Relaxed structures: InGa3P3As

One point defect at a time was put into InGa3P3As: Ga vacancy (site 3 of 3); In interstitial. The perfect cell has 32 atoms. Its lattice was held, and the atoms relaxed.

InGa3P3As (P1), relaxed in r2SCAN (VASP):
32
Lattice="6.5909 -5.9484 0.0051 5.3978 1.9828 6.7864 -1.1931 -7.9312 6.7814" pbc="T T T"
Ga 2.996 -1.98 1.713
P 5.333 -5.951 2.018
In 6.024 -7.934 3.4
In 6.024 -3.968 3.4
P 1.941 -5.947 3.843
P 8.532 -3.965 3.848
P 1.941 -1.982 3.843
Ga 2.452 -7.93 5.083
Ga 9.043 -5.947 5.088
Ga 2.452 -3.964 5.083
P 4.755 -7.933 5.597
P 4.755 -3.967 5.597
P 4.755 -0.001 5.597
Ga 5.326 -9.915 6.78
Ga 5.326 -5.95 6.78
Ga 11.917 -3.967 6.785
Ga 5.326 -1.984 6.78
As 7.75 -9.912 7.201
As 1.159 -7.929 7.196
As 7.75 -5.946 7.201
As 7.75 -1.981 7.201
Ga 8.394 -7.928 8.5
Ga 1.803 -5.945 8.495
Ga 8.394 -3.962 8.5
P 4.139 -9.916 8.799
P 4.139 -5.951 8.799
P 4.139 -1.985 8.799
In 4.831 -7.934 10.182
In 4.831 -3.968 10.182
P 7.339 -7.93 10.629
Ga 7.85 -9.912 11.869
P 10.153 -9.916 12.384

A neutral Ga vacancy (site 3 of 3) in InGa3P3As (P1), 32-atom cell, relaxed in r2SCAN (VASP):
31
Lattice="6.5909 -5.9484 0.0051 5.3978 1.9828 6.7864 -1.1931 -7.9312 6.7814" pbc="T T T"
Ga 2.972 -2.005 1.779
P 5.336 -5.941 2.042
In 6.101 -7.929 3.418
In 6.102 -3.964 3.427
P 1.935 -5.966 3.825
P 8.592 -4.009 3.914
P 1.996 -1.93 3.916
Ga 2.455 -3.95 5.03
Ga 2.446 -7.932 5.086
P 4.761 -7.925 5.595
P 4.763 -3.975 5.599
P 4.615 -0.002 5.594
Ga 5.328 -9.904 6.785
Ga 5.39 -5.948 6.781
Ga 11.865 -3.999 6.772
Ga 5.283 -1.956 6.758
As 7.851 -5.946 7.056
As 7.762 -9.903 7.186
As 1.149 -7.943 7.208
As 7.746 -1.985 7.183
Ga 8.388 -7.882 8.468
Ga 1.773 -5.935 8.547
Ga 8.39 -4.011 8.471
P 4.137 -9.923 8.808
P 4.138 -5.959 8.788
P 4.136 -1.983 8.813
In 4.765 -7.933 10.23
In 4.82 -3.978 10.189
P 7.308 -7.905 10.607
Ga 7.835 -9.922 11.816
P 10.141 -9.909 12.395

A neutral Ga vacancy (site 3 of 3) in InGa3P3As (P1), 32-atom cell, relaxed in PBEsol (VASP):
31
Lattice="6.5726 -5.9324 0.0049 5.3826 1.9775 6.766 -1.19 -7.9098 6.7611" pbc="T T T"
Ga 2.954 -2 1.798
P 5.324 -5.92 2.038
In 6.102 -7.904 3.41
In 6.108 -3.949 3.422
P 1.93 -5.951 3.804
P 8.593 -4.064 3.949
P 2.011 -1.863 3.955
Ga 2.446 -3.933 5.002
Ga 2.442 -7.913 5.069
P 4.755 -7.903 5.578
P 4.754 -3.962 5.581
P 4.481 -0.002 5.56
Ga 11.82 -4.011 6.738
Ga 5.253 -1.929 6.723
Ga 5.317 -9.878 6.768
Ga 5.405 -5.93 6.755
As 7.894 -5.93 6.947
As 7.75 -9.878 7.172
As 1.139 -7.929 7.186
As 7.715 -1.972 7.158
Ga 8.364 -7.84 8.439
Ga 8.364 -4.011 8.43
Ga 1.765 -5.929 8.539
P 4.124 -9.895 8.791
P 4.135 -5.949 8.758
P 4.128 -1.972 8.791
In 4.732 -7.909 10.227
In 4.803 -3.969 10.16
P 7.278 -7.886 10.57
Ga 7.806 -9.905 11.768
P 10.108 -9.886 12.361

A neutral In interstitial in InGa3P3As (P1), 32-atom cell, relaxed in r2SCAN (VASP):
33
Lattice="6.5909 -5.9484 0.0051 5.3978 1.9828 6.7864 -1.1931 -7.9312 6.7814" pbc="T T T"
Ga 3.102 -2.085 1.589
P 5.28 -5.805 2.059
P 1.794 -3.411 3.072
In 5.739 -7.89 3.375
In 6.066 -3.893 3.477
P 1.973 -6.127 4.041
In 1.741 -1.233 4.121
Ga 2.453 -8.026 5.247
Ga 2.508 -4.142 5.193
Ga 9.22 -5.32 5.468
P 4.783 -3.887 5.648
P 4.753 -7.879 5.704
P 4.877 0.179 5.704
Ga 5.368 -9.856 6.833
Ga 5.379 -5.854 6.821
Ga 5.333 -1.876 6.8
Ga 5.39 -13.727 6.889
As 7.78 -1.97 6.965
As 7.767 -9.862 7.244
As 1.19 -7.891 7.363
As 7.769 -5.733 7.374
Ga 8.393 -7.839 8.466
Ga 1.897 -5.875 8.542
Ga 8.337 -3.716 8.678
P 4.208 -5.852 8.846
P 4.097 -1.981 8.79
P 4.19 -9.854 8.856
In 4.839 -7.842 10.225
In 4.906 -3.888 10.259
P 7.394 -11.699 10.622
P 7.359 -7.835 10.594
Ga 7.92 -9.761 11.741
P 10.18 -9.817 12.422

A neutral In interstitial in InGa3P3As (P1), 32-atom cell, relaxed in PBEsol (VASP):
33
Lattice="6.5726 -5.9324 0.0049 5.3826 1.9775 6.766 -1.19 -7.9098 6.7611" pbc="T T T"
Ga 3.042 -2.058 1.582
P 5.321 -5.843 2.035
P 1.592 -3.309 3.05
In 5.836 -7.894 3.371
In 6.041 -3.916 3.456
P 1.972 -6.054 3.998
In 1.965 -1.219 4.252
Ga 2.487 -7.977 5.172
Ga 2.446 -4.08 5.168
Ga 9.231 -5.144 5.568
P 4.735 -3.867 5.607
P 4.777 -7.866 5.662
P 4.888 0.167 5.694
Ga 5.419 -13.685 6.842
Ga 5.308 -9.844 6.817
Ga 5.328 -5.834 6.768
Ga 5.309 -1.893 6.793
As 7.77 -2.007 6.995
As 7.705 -9.857 7.231
As 1.234 -7.853 7.286
As 7.71 -5.75 7.36
Ga 8.334 -7.849 8.442
Ga 1.903 -5.864 8.51
Ga 8.355 -3.772 8.645
P 4.136 -9.852 8.843
P 4.203 -5.843 8.815
P 4.05 -1.983 8.761
In 4.812 -7.839 10.185
In 4.884 -3.876 10.213
P 7.359 -11.678 10.571
P 7.319 -7.814 10.566
Ga 7.887 -9.741 11.709
P 10.144 -9.803 12.371
